Relaxed structures: In8As7Sb

In In8As7Sb, one In atom in 16 (next to 3 As and 1 Sb) was replaced by Si or Ti. All runs used one cell of 32 atoms, in which the atoms and the lattice relaxed.

In8As7Sb (P-4m2), relaxed in r2SCANh:
{"group": "P-4m2", "cell": {"a": 8.694, "c": 6.141}, "sites": [["As", "1a", 0, 0, 0], ["As", "2g", 0, 0.5, 0.9999], ["As", "4i", 0.2462, 0.2462, 0.5], ["In", "4j", 0, 0.248, 0.2459], ["In", "4k", 0.24, 0.5, 0.7376], ["Sb", "1b", 0.5, 0.5, 0]]}

Si substituting for In (next to 3 As and 1 Sb) in In8As7Sb (P-4m2), 1 in 16, relaxed in r2SCAN:
32
Lattice="0 -8.691 6.1549 8.7003 -0.0047 6.1483 -8.7003 -0.0047 6.1483" pbc="T T T"
As -2.11 -2.141 3.059
In -2.086 -4.305 4.566
In -6.545 -0.047 4.668
In -2.156 -0.047 4.668
As 0.031 -4.345 6.123
As 0.031 -0.012 6.129
Sb -4.35 -4.2 6.261
As -4.35 -0.17 6.278
In -0.045 -2.168 7.635
In -0.002 -6.533 7.664
In 4.35 -6.655 7.808
In -4.35 -6.572 7.804
Si -4.35 -2.075 7.761
In 4.35 -2.084 7.77
As -6.381 -2.138 9.102
As -2.32 -2.138 9.102
As -2.145 -6.584 9.249
As 2.144 -6.527 9.25
As 2.11 -2.146 9.208
In -6.568 -4.346 10.647
In -2.133 -4.346 10.647
In 2.086 -4.31 10.714
In 2.204 -8.692 10.762
In 6.496 -8.692 10.762
As 4.35 -8.663 12.321
Sb -4.35 -4.388 12.322
As -0.031 -4.349 12.271
As -0.031 -0.017 12.277
In 0.002 -6.538 13.812
In 0.045 -2.173 13.783
As 2.145 -6.588 15.398
As -2.144 -6.531 15.398

Si substituting for In (next to 3 As and 1 Sb) in In8As7Sb (P-4m2), 1 in 16, relaxed in PBEsol:
32
Lattice="0 -8.6543 6.1301 8.6637 -0.005 6.123 -8.6637 -0.005 6.123" pbc="T T T"
As -2.098 -2.132 3.044
In -2.076 -4.284 4.549
In -6.519 -0.05 4.652
In -2.145 -0.05 4.652
As 0.035 -4.326 6.097
As 0.036 -0.011 6.102
As 8.628 -0.011 6.102
Sb 4.332 -4.368 6.154
Sb -4.332 -4.193 6.228
As -4.332 -0.166 6.244
In -0.003 -6.505 7.633
In -0.048 -2.157 7.601
Si -4.332 -2.076 7.723
In 4.332 -2.077 7.738
In 4.332 -6.632 7.779
In -4.332 -6.542 7.776
As -6.358 -2.13 9.067
As -2.306 -2.13 9.067
As -2.136 -6.558 9.215
As 2.134 -6.496 9.213
As 6.53 -6.496 9.213
As 2.098 -2.137 9.167
In -6.534 -4.325 10.604
In -2.13 -4.325 10.604
In 2.199 -8.655 10.715
In 6.465 -8.655 10.715
In 2.076 -4.289 10.672
As -0.035 -4.331 12.22
As 4.332 -8.626 12.272
In 0.048 -2.162 13.724
In 0.003 -6.51 13.756
As 2.136 -6.563 15.338

Si substituting for In (next to 3 As and 1 Sb) in In8As7Sb (P-4m2), 1 in 16, relaxed in HSE06:
32
Lattice="0 -8.6914 6.1541 8.6957 -0.0032 6.1495 -8.6957 -0.0032 6.1495" pbc="T T T"
As -2.108 -2.142 3.06
In -2.085 -4.303 4.567
In -6.541 -0.048 4.668
In -2.154 -0.048 4.668
As 0.031 -4.342 6.122
As 0.031 -0.011 6.129
Sb -4.348 -4.202 6.257
As -4.348 -0.167 6.277
In -0.046 -2.165 7.633
In -0.002 -6.533 7.665
In 4.348 -6.655 7.809
In -4.348 -6.567 7.804
Si -4.348 -2.082 7.756
In 4.348 -2.086 7.769
As -6.379 -2.136 9.105
As -2.317 -2.136 9.105
As 2.108 -2.145 9.21
As -2.146 -6.581 9.252
As 2.144 -6.526 9.251
As 6.551 -6.526 9.251
In -6.562 -4.344 10.65
In -2.134 -4.344 10.65
In 2.085 -4.307 10.717
In 2.205 -8.69 10.762
In 6.49 -8.69 10.762
As 4.348 -8.661 12.323
Sb -4.348 -4.388 12.323
As -0.031 -4.345 12.272
As -0.031 -0.014 12.278
In 0.002 -6.536 13.814
In 0.046 -2.169 13.783
As 2.146 -6.585 15.401

Ti substituting for In (next to 3 As and 1 Sb) in In8As7Sb (P-4m2), 1 in 16, spin-polarized, relaxed in r2SCAN:
32
Lattice="0 -8.6672 6.178 8.6964 -0.0029 6.1738 -8.6964 -0.0029 6.1738" pbc="T T T"
As -2.131 -2.149 3.074
In -2.147 -0.009 4.633
In 2.154 -0.026 4.659
As -0.011 -4.339 6.167
As -4.348 -0.101 6.154
As -8.689 -0.009 6.176
As -0.007 -0.009 6.176
Sb -4.348 -4.169 6.257
In 0.009 -6.515 7.698
In -8.671 -2.163 7.699
In -0.026 -2.163 7.699
In -4.348 -6.532 7.781
In 4.348 -2.081 7.786
Ti -4.348 -1.966 7.847
As 2.131 -2.152 9.247
As -6.479 -2.15 9.225
As -2.218 -2.15 9.225
As -2.141 -6.532 9.253
As 2.148 -6.547 9.274
In -6.613 -4.336 10.731
In -2.084 -4.336 10.731
In 2.122 -4.342 10.746
In 6.574 -4.342 10.746
In -2.154 -0.029 10.833
In 2.147 -0.012 10.806
As 0.011 -4.342 12.341
As 4.348 -8.644 12.357
Sb -4.348 -4.373 12.358
In -0.009 -6.518 13.872
In -4.348 -6.654 13.973
As -2.148 -6.55 15.448
As 2.141 -6.535 15.427

Ti substituting for In (next to 3 As and 1 Sb) in In8As7Sb (P-4m2), 1 in 16, spin-polarized, relaxed in PBEsol:
32
Lattice="0 -8.6322 6.1444 8.6632 -0.0028 6.1403 -8.6632 -0.0028 6.1403" pbc="T T T"
As -2.128 -2.14 3.061
In -2.143 -0.008 4.614
In 2.148 -0.028 4.624
As -0.009 -4.322 6.132
As -4.332 -0.126 6.138
As -0.003 -0.008 6.141
Sb -4.332 -4.126 6.255
In -4.332 -6.509 7.733
In 0.01 -6.488 7.659
In -0.017 -2.156 7.655
In 4.332 -2.072 7.743
Ti -4.332 -1.957 7.822
As -2.135 -6.507 9.202
As 2.144 -6.515 9.225
As -6.446 -2.142 9.151
As -2.217 -2.142 9.151
As 2.128 -2.143 9.201
In -6.585 -4.315 10.667
In -2.078 -4.315 10.667
In 2.122 -4.322 10.696
In 6.542 -4.322 10.696
In -2.148 -0.031 10.764
In 2.143 -0.011 10.754
As 4.332 -8.612 12.282
Sb -4.332 -4.357 12.291
As 0.009 -4.325 12.272
As 0.003 -0.011 12.281
In -0.01 -6.491 13.799
In 0.017 -2.158 13.795
In -4.332 -6.636 13.892
As 2.135 -6.51 15.342
As -2.144 -6.517 15.365

Ti substituting for In (next to 3 As and 1 Sb) in In8As7Sb (P-4m2), 1 in 16, spin-polarized, relaxed in r2SCANh:
32
Lattice="0 -8.6334 6.1611 8.6641 -0.0059 6.1527 -8.6641 -0.0059 6.1527" pbc="T T T"
As -2.123 -2.145 3.062
In 2.071 -4.319 4.551
In -2.138 -0.008 4.608
In 2.139 -0.032 4.649
As -4.332 -0.085 6.105
As -0.014 -4.325 6.151
Sb -4.332 -4.16 6.222
As -8.651 -0.012 6.158
As -0.013 -0.012 6.158
In -4.332 -6.498 7.748
In 0.011 -6.491 7.676
In -8.634 -2.158 7.679
In -0.03 -2.158 7.679
In 4.332 -2.077 7.759
Ti -4.332 -1.943 7.821
As -2.132 -6.507 9.22
As 2.141 -6.529 9.244
As -6.47 -2.151 9.216
As -2.194 -2.151 9.216
As 2.123 -2.151 9.214
In -2.071 -4.325 10.704
In 2.12 -4.334 10.712
In 6.544 -4.334 10.712
In -2.139 -0.038 10.801
In 2.138 -0.014 10.761
As 4.332 -8.613 12.319
Sb -4.332 -4.359 12.316
As 0.014 -4.331 12.304
In -0.011 -6.497 13.829
In -4.332 -6.63 13.919
As -2.141 -6.535 15.397
As 2.132 -6.512 15.373

Ti substituting for In (next to 3 As and 1 Sb) in In8As7Sb (P-4m2), 1 in 16, spin-polarized, relaxed in HSE06:
32
Lattice="0 -8.6576 6.1771 8.6884 -0.0062 6.1683 -8.6884 -0.0062 6.1683" pbc="T T T"
As -2.13 -2.152 3.069
In -2.144 -0.008 4.62
In 2.145 -0.032 4.659
As -4.344 -0.085 6.119
As -0.014 -4.338 6.167
Sb -4.344 -4.174 6.235
As -8.676 -0.012 6.173
As -0.013 -0.012 6.173
In 0.01 -6.51 7.697
In -8.659 -2.164 7.698
In -0.029 -2.164 7.698
In -4.344 -6.515 7.765
In 4.344 -2.084 7.778
Ti -4.344 -1.95 7.842
As -2.14 -6.525 9.244
As -6.492 -2.158 9.243
As -2.196 -2.158 9.243
As 2.13 -2.158 9.238
As 2.148 -6.546 9.267
In -6.609 -4.339 10.733
In -2.079 -4.339 10.733
In 2.126 -4.346 10.741
In 6.562 -4.346 10.741
In -2.145 -0.038 10.828
In 2.144 -0.014 10.788
Sb -4.344 -4.371 12.348
As 0.014 -4.344 12.335
As 4.344 -8.639 12.35
In -0.01 -6.516 13.866
In -4.344 -6.648 13.952
As -2.148 -6.552 15.436
As 2.14 -6.531 15.412
